Relaxed structures: Pt5PdZn2

In Pt5PdZn2, one Zn atom in 8 was replaced by Cu, Cd or Hg. All runs used one cell of 32 atoms, in which the atoms and the lattice relaxed.

Pt5PdZn2 (Pbam), relaxed in r2SCAN:
{"group": "Pbam", "cell": {"a": 5.49, "b": 11.0, "c": 3.902}, "sites": [["Pd", "2a", 0, 0, 0], ["Pt", "2c", 0, 0.5, 0], ["Pt", "4g", 0.0091, 0.2517, 0], ["Pt", "4h", 0.2472, 0.6259, 0.5], ["Zn", "4h", 0.2439, 0.8765, 0.5]]}

Pt5PdZn2 (Pbam), relaxed in PBEsol:
{"group": "Pbam", "cell": {"a": 5.461, "b": 10.943, "c": 3.878}, "sites": [["Pd", "2a", 0, 0, 0], ["Pt", "2c", 0, 0.5, 0], ["Pt", "4g", 0.0064, 0.2513, 0], ["Pt", "4h", 0.248, 0.6258, 0.5], ["Zn", "4h", 0.245, 0.8765, 0.5]]}

Cu substituting for Zn in Pt5PdZn2 (Pbam), 1 in 8, relaxed in r2SCAN:
32
Lattice="-5.4884 0.0024 -3.8941 5.4884 -0.0024 -3.8941 0.0048 -10.9959 0" pbc="T T T"
Pt 0.002 -5.495 -7.785
Pd -0.001 -0.003 -7.781
Zn -1.34 -9.641 -5.841
Pt 1.392 -9.621 -5.841
Pt -1.361 -6.882 -5.841
Zn 1.408 -6.856 -5.841
Zn -1.409 -4.137 -5.841
Pt 1.361 -4.105 -5.841
Pt -1.391 -1.382 -5.841
Cu 1.35 -1.368 -5.841
Pt -2.693 -8.266 -3.893
Pt 2.795 -8.268 -3.896
Pt -5.436 -8.227 -3.892
Pt 0.053 -8.229 -3.896
Pd -2.743 -5.497 -3.892
Pt 0.002 -5.495 -3.897
Pd 2.745 -5.499 -3.896
Pt -0.043 -2.759 -3.903
Pt 5.445 -2.761 -3.886
Pt -2.791 -2.728 -3.888
Pt 2.698 -2.731 -3.9
Pt -2.749 -0.004 -3.885
Pd -0.001 -0.003 -3.902
Pt 2.739 -0.006 -3.903
Zn -1.33 -9.638 -1.947
Pt 1.39 -9.618 -1.947
Pt -1.348 -6.88 -1.947
Zn 1.408 -6.856 -1.947
Zn -1.396 -4.136 -1.947
Pt 1.358 -4.112 -1.947
Pt -1.385 -1.381 -1.947
Zn 1.339 -1.358 -1.947

Cu substituting for Zn in Pt5PdZn2 (Pbam), 1 in 8, relaxed in PBEsol:
32
Lattice="-5.4587 0.0025 -3.868 5.4587 -0.0025 -3.868 0.005 -10.9417 0" pbc="T T T"
Pt 0.002 -5.467 -7.733
Pd -0.001 -0.003 -7.728
Zn -1.34 -9.593 -5.802
Pt 1.378 -9.577 -5.802
Pt -1.358 -6.848 -5.802
Zn 1.395 -6.823 -5.802
Zn -1.395 -4.116 -5.802
Pt 1.358 -4.085 -5.802
Pt -1.376 -1.374 -5.802
Cu 1.349 -1.362 -5.802
Pt -5.42 -8.189 -3.867
Pt -2.693 -8.222 -3.866
Pt 0.038 -8.192 -3.869
Pt 2.765 -8.225 -3.87
Pd -2.729 -5.47 -3.867
Pt 0.002 -5.467 -3.871
Pd 2.73 -5.473 -3.869
Pt -2.761 -2.717 -3.861
Pt -0.026 -2.74 -3.878
Pt 2.698 -2.72 -3.875
Pt 5.433 -2.743 -3.858
Pt -2.736 -0.006 -3.858
Pd -0.001 -0.003 -3.876
Pt 2.723 -0.008 -3.878
Zn -1.329 -9.591 -1.934
Pt 1.378 -9.571 -1.934
Pt -1.346 -6.845 -1.934
Zn 1.394 -6.823 -1.934
Zn -1.382 -4.115 -1.934
Pt 1.355 -4.092 -1.934
Pt -1.374 -1.374 -1.934
Zn 1.338 -1.352 -1.934

Cd substituting for Zn in Pt5PdZn2 (Pbam), 1 in 8, relaxed in r2SCAN:
32
Lattice="-5.5151 -0.0059 -3.912 5.5151 0.0059 -3.912 -0.0118 -11.0486 0" pbc="T T T"
Zn -1.326 -9.679 -5.868
Pt 1.395 -9.586 -5.868
Pt -1.358 -6.916 -5.868
Zn 1.409 -6.883 -5.868
Zn -1.396 -4.172 -5.868
Pt 1.36 -4.187 -5.868
Pt -1.445 -1.399 -5.868
Cd 1.332 -1.352 -5.868
Pt -2.752 -11.021 -3.945
Pd -0.025 -11.017 -3.876
Pt 2.763 -11.015 -3.879
Pt -5.473 -8.264 -3.921
Pt -2.708 -8.295 -3.925
Pt 0.042 -8.258 -3.903
Pt 2.807 -8.289 -3.899
Pd -2.76 -5.539 -3.922
Pt -0.007 -5.537 -3.905
Pd 2.755 -5.533 -3.902
Pt -2.8 -2.781 -3.944
Pt -0.072 -2.813 -3.881
Pt 2.716 -2.775 -3.88
Pt 5.443 -2.807 -3.943
Zn -1.377 -9.678 -1.956
Pt 1.389 -9.633 -1.956
Pt -1.378 -6.916 -1.956
Zn 1.407 -6.888 -1.956
Zn -1.443 -4.172 -1.956
Pt 1.355 -4.157 -1.956
Pt -1.37 -1.393 -1.956
Zn 1.338 -1.365 -1.956
Pd -0.025 -11.017 -0.036
Pt -0.007 -5.537 -0.007

Cd substituting for Zn in Pt5PdZn2 (Pbam), 1 in 8, relaxed in PBEsol:
32
Lattice="-5.4832 -0.0041 -3.8873 5.4832 0.0041 -3.8873 -0.0081 -10.9891 0" pbc="T T T"
Zn -1.324 -9.626 -5.831
Pt 1.384 -9.541 -5.831
Pt -1.352 -6.877 -5.831
Zn 1.397 -6.848 -5.831
Pt 1.356 -4.162 -5.831
Zn -1.383 -4.148 -5.831
Pt -1.427 -1.389 -5.831
Cd 1.333 -1.347 -5.831
Pt -2.733 -10.962 -3.918
Pd -0.021 -10.961 -3.855
Pt 2.75 -10.958 -3.856
Pt -5.454 -8.222 -3.896
Pt -2.706 -8.246 -3.899
Pt 0.03 -8.218 -3.878
Pt 2.778 -8.242 -3.875
Pd -2.743 -5.507 -3.896
Pt -0.005 -5.506 -3.879
Pd 2.74 -5.503 -3.878
Pt -2.769 -2.766 -3.916
Pt -0.055 -2.793 -3.858
Pt 2.714 -2.762 -3.859
Pt 5.428 -2.789 -3.916
Zn -1.368 -9.625 -1.944
Pt 1.378 -9.585 -1.944
Pt -1.373 -6.879 -1.944
Zn 1.396 -6.851 -1.944
Zn -1.425 -4.149 -1.944
Pt 1.354 -4.132 -1.944
Pt -1.357 -1.384 -1.944
Zn 1.338 -1.358 -1.944
Pd -0.021 -10.961 -0.032
Pt -0.005 -5.506 -0.008

Hg substituting for Zn in Pt5PdZn2 (Pbam), 1 in 8, relaxed in r2SCAN:
32
Lattice="-5.5156 -0.0076 -3.9174 5.5156 0.0076 -3.9174 -0.0151 -11.0638 0" pbc="T T T"
Zn -1.337 -9.695 -5.876
Pt 1.393 -9.583 -5.876
Pt -1.36 -6.927 -5.876
Zn 1.408 -6.891 -5.876
Zn -1.403 -4.176 -5.876
Pt 1.359 -4.204 -5.876
Pt -1.454 -1.405 -5.876
Hg 1.326 -1.348 -5.876
Pt -2.756 -11.031 -3.953
Pt -2.804 -2.794 -3.951
Pt 5.442 -2.818 -3.951
Pd -0.028 -11.026 -3.876
Pt 2.76 -11.024 -3.882
Pt -5.475 -8.272 -3.93
Pt -2.709 -8.3 -3.931
Pt 0.041 -8.264 -3.905
Pt 2.807 -8.293 -3.903
Pd -2.76 -5.553 -3.929
Pt -0.008 -5.551 -3.909
Pd 2.755 -5.545 -3.906
Pt -0.074 -2.825 -3.884
Pt 2.712 -2.786 -3.884
Zn -1.375 -9.692 -1.959
Pt 1.389 -9.632 -1.959
Pt -1.377 -6.925 -1.959
Zn 1.408 -6.897 -1.959
Zn -1.439 -4.174 -1.959
Pt 1.355 -4.177 -1.959
Pt -1.369 -1.395 -1.959
Zn 1.337 -1.368 -1.959
Pd -0.028 -11.026 -0.041
Pt -0.008 -5.551 -0.009

Hg substituting for Zn in Pt5PdZn2 (Pbam), 1 in 8, relaxed in PBEsol:
32
Lattice="-5.4852 -0.0046 -3.8918 5.4852 0.0046 -3.8918 -0.0091 -11.0025 0" pbc="T T T"
Zn -1.331 -9.639 -5.838
Pt 1.385 -9.539 -5.838
Pt -1.354 -6.887 -5.838
Zn 1.397 -6.855 -5.838
Zn -1.389 -4.153 -5.838
Pt 1.357 -4.178 -5.838
Pt -1.434 -1.394 -5.838
Hg 1.329 -1.344 -5.838
Pt -2.735 -10.97 -3.925
Pd -0.022 -10.968 -3.854
Pt 2.75 -10.966 -3.858
Pt -2.706 -8.251 -3.905
Pt -5.456 -8.228 -3.903
Pt 0.029 -8.223 -3.88
Pt 2.779 -8.246 -3.878
Pd -2.743 -5.519 -3.902
Pt -0.006 -5.518 -3.882
Pd 2.742 -5.514 -3.881
Pt -2.772 -2.776 -3.923
Pt -0.056 -2.803 -3.86
Pt 2.714 -2.772 -3.861
Pt 5.43 -2.799 -3.924
Zn -1.367 -9.636 -1.946
Pt 1.379 -9.584 -1.946
Pt -1.371 -6.887 -1.946
Zn 1.397 -6.859 -1.946
Zn -1.421 -4.152 -1.946
Pt 1.355 -4.151 -1.946
Pt -1.356 -1.386 -1.946
Zn 1.338 -1.36 -1.946
Pd -0.022 -10.968 -0.037
Pt -0.006 -5.518 -0.009
